Relaxed structures: BaRhPt2Ga4

Films of BaRhPt2Ga4 with (10-10) faces were cut to different thicknesses. Each has the bulk's composition, and bare surfaces. Indices refer to the conventional cell of the ordered crystal (R-3m). The in-plane lattice was held at the bulk's, and all atoms relaxed.

The (10-10) surface of BaRhPt2Ga4 (R-3m), 3.7 Å film, relaxed in r2SCAN:
24
Lattice="4.2656 0 0 0 29.2085 0 0 0 15.4542" pbc="T T F"
Ga 2.133 26.167 4.862
Ga 2.133 21.325 5.062
Rh 2.133 23.807 5.204
Ga 2.133 4.862 6.329
Ga 0 23.134 6.343
Pt 0 25.774 6.311
Pt 2.133 22.102 7.389
Ga 2.133 24.789 7.538
Ba 2.133 28.194 7.473
Pt 2.133 2.859 7.734
Rh 0 4.868 7.727
Pt 2.133 6.877 7.72
Ga 0 7.784 7.678
Ba 0 19.472 7.727
Ga 0 1.952 7.777
Ga 2.133 14.156 7.916
Ba 2.133 10.751 7.982
Pt 2.133 16.843 8.066
Ga 2.133 4.874 9.125
Pt 0 13.171 9.143
Ga 0 15.811 9.111
Rh 2.133 15.138 10.25
Ga 2.133 17.62 10.392
Ga 2.133 12.778 10.592

The (10-10) surface of BaRhPt2Ga4 (R-3m), 3.7 Å film, relaxed in PBEsol:
24
Lattice="4.2509 0 0 0 28.7166 0 0 0 15.4542" pbc="T T F"
Ga 2.125 25.752 4.878
Ga 2.125 20.923 5.056
Rh 2.125 23.397 5.228
Ga 2.125 4.769 6.318
Ga 0 22.709 6.35
Pt 0 25.338 6.322
Pt 2.125 21.686 7.395
Ba 2.125 27.694 7.486
Ga 0 7.688 7.647
Ga 2.125 24.353 7.567
Pt 2.125 2.79 7.749
Rh 0 4.786 7.727
Pt 2.125 6.782 7.705
Ba 0 19.144 7.727
Ga 0 1.884 7.807
Ga 2.125 13.936 7.888
Ba 2.125 10.595 7.968
Pt 2.125 16.603 8.059
Ga 2.125 4.804 9.136
Pt 0 12.951 9.132
Ga 0 15.58 9.104
Rh 2.125 14.892 10.226
Ga 2.125 17.366 10.398
Ga 2.125 12.537 10.577

The (10-10) surface of BaRhPt2Ga4 (R-3m), 4.9 Å film, relaxed in r2SCAN:
32
Lattice="4.2656 0 0 0 29.2085 0 0 0 16.6814" pbc="T T F"
Ga 2.133 6.097 5.75
Pt 2.133 3.61 5.861
Ga 2.133 26.559 6.387
Ga 0 2.629 6.518
Ba 2.133 10.437 6.592
Rh 0 5.379 6.688
Rh 2.133 24.102 6.728
Ga 2.133 21.603 6.797
Ga 0 7.795 7.139
Ga 2.133 13.758 7.42
Pt 0 26.222 7.528
Pt 2.133 16.344 7.713
Ga 0 23.545 7.687
Ba 0 19.046 8.143
Ga 2.133 4.138 8.275
Pt 2.133 6.747 8.345
Pt 0 12.725 8.336
Ga 0 15.335 8.407
Ba 2.133 0.426 8.538
Pt 0 3.128 8.968
Ga 2.133 25.136 8.994
Pt 2.133 22.459 9.153
Ga 0 5.715 9.262
Ga 2.133 11.677 9.542
Ga 0 27.078 9.885
Rh 2.133 14.093 9.993
Rh 0 24.579 9.953
Ba 0 9.035 10.089
Ga 2.133 16.843 10.163
Ga 0 22.121 10.294
Pt 0 15.862 10.82
Ga 0 13.376 10.931

The (10-10) surface of BaRhPt2Ga4 (R-3m), 4.9 Å film, relaxed in PBEsol:
32
Lattice="4.2509 0 0 0 28.7166 0 0 0 16.6814" pbc="T T F"
Ga 2.125 6.04 5.833
Pt 2.125 3.557 5.891
Ga 2.125 26.134 6.347
Ga 0 2.55 6.514
Ba 2.125 10.234 6.59
Rh 0 5.263 6.776
Ga 2.125 21.204 6.843
Rh 2.125 23.701 6.764
Ga 0 7.684 7.186
Ga 2.125 13.531 7.339
Pt 0 25.734 7.487
Pt 2.125 16.103 7.706
Ga 0 23.057 7.689
Ba 0 18.696 8.129
Ga 2.125 4.071 8.303
Pt 0 12.484 8.258
Pt 2.125 6.66 8.424
Ga 0 15.073 8.378
Ba 2.125 0.448 8.552
Pt 0 3.042 8.976
Ga 2.125 24.804 8.992
Pt 2.125 22.127 9.195
Ga 0 5.614 9.343
Ga 2.125 11.46 9.496
Ga 0 26.657 9.838
Rh 2.125 13.881 9.905
Rh 0 24.16 9.917
Ba 0 8.911 10.092
Ga 2.125 16.595 10.168
Ga 0 21.727 10.335
Ga 0 13.104 10.849
Pt 0 15.587 10.79

The (10-10) surface of BaRhPt2Ga4 (R-3m), 6.1 Å film, relaxed in r2SCAN:
40
Lattice="4.2656 0 0 0 29.2085 0 0 0 17.9085" pbc="T T F"
Ga 2.133 21.656 6.238
Pt 2.133 16.094 6.479
Rh 2.133 24.146 6.46
Ga 2.133 26.608 6.476
Ga 2.133 13.465 6.628
Ga 2.133 5.817 6.79
Ba 2.133 9.993 6.819
Ba 0 18.945 6.781
Pt 2.133 3.342 6.923
Ga 0 23.374 7.418
Ga 0 15.361 7.551
Pt 0 26.073 7.661
Ga 0 2.528 7.759
Pt 0 12.806 7.939
Rh 0 5.233 7.96
Ga 0 7.907 8.342
Ga 2.133 17.166 8.708
Pt 2.133 22.265 8.719
Ga 2.133 24.958 8.745
Ba 2.133 0 8.954
Rh 2.133 14.604 8.954
Ga 2.133 4.25 9.163
Pt 2.133 6.943 9.19
Ga 2.133 12.042 9.2
Ga 0 21.301 9.566
Rh 0 23.975 9.948
Pt 0 16.402 9.97
Ga 0 26.681 10.149
Pt 0 3.136 10.248
Ga 0 13.847 10.357
Ga 0 5.834 10.49
Pt 2.133 25.866 10.985
Ba 0 10.263 11.127
Ba 2.133 19.216 11.089
Ga 2.133 23.392 11.118
Ga 2.133 15.743 11.28
Ga 2.133 2.6 11.432
Rh 2.133 5.063 11.449
Pt 2.133 13.114 11.43
Ga 2.133 7.553 11.67

The (10-10) surface of BaRhPt2Ga4 (R-3m), 6.1 Å film, relaxed in PBEsol:
40
Lattice="4.2509 0 0 0 28.7166 0 0 0 17.9085" pbc="T T F"
Ga 2.125 21.259 6.161
Rh 2.125 23.746 6.423
Pt 2.125 15.849 6.489
Ga 2.125 26.203 6.464
Ga 2.125 13.236 6.62
Ga 2.125 5.812 6.839
Ba 2.125 9.804 6.819
Ba 0 18.641 6.808
Pt 2.125 3.337 6.945
Ga 0 22.933 7.352
Ga 0 15.113 7.559
Pt 0 25.612 7.632
Ga 0 2.493 7.78
Pt 0 12.563 7.94
Rh 0 5.189 8.017
Ga 0 7.834 8.379
Pt 2.125 21.842 8.648
Ga 2.125 16.921 8.715
Ga 2.125 24.524 8.714
Ba 2.125 0 8.954
Rh 2.125 14.358 8.954
Ga 2.125 4.192 9.194
Ga 2.125 11.796 9.194
Pt 2.125 6.875 9.261
Ga 0 20.882 9.529
Rh 0 23.527 9.891
Pt 0 16.153 9.968
Ga 0 26.223 10.128
Pt 0 3.104 10.277
Ga 0 13.603 10.349
Ga 0 5.784 10.557
Pt 2.125 25.38 10.964
Ba 0 10.076 11.101
Ba 2.125 18.913 11.089
Ga 2.125 22.904 11.07
Ga 2.125 15.481 11.288
Ga 2.125 2.514 11.444
Pt 2.125 12.868 11.42
Rh 2.125 4.971 11.485
Ga 2.125 7.457 11.747
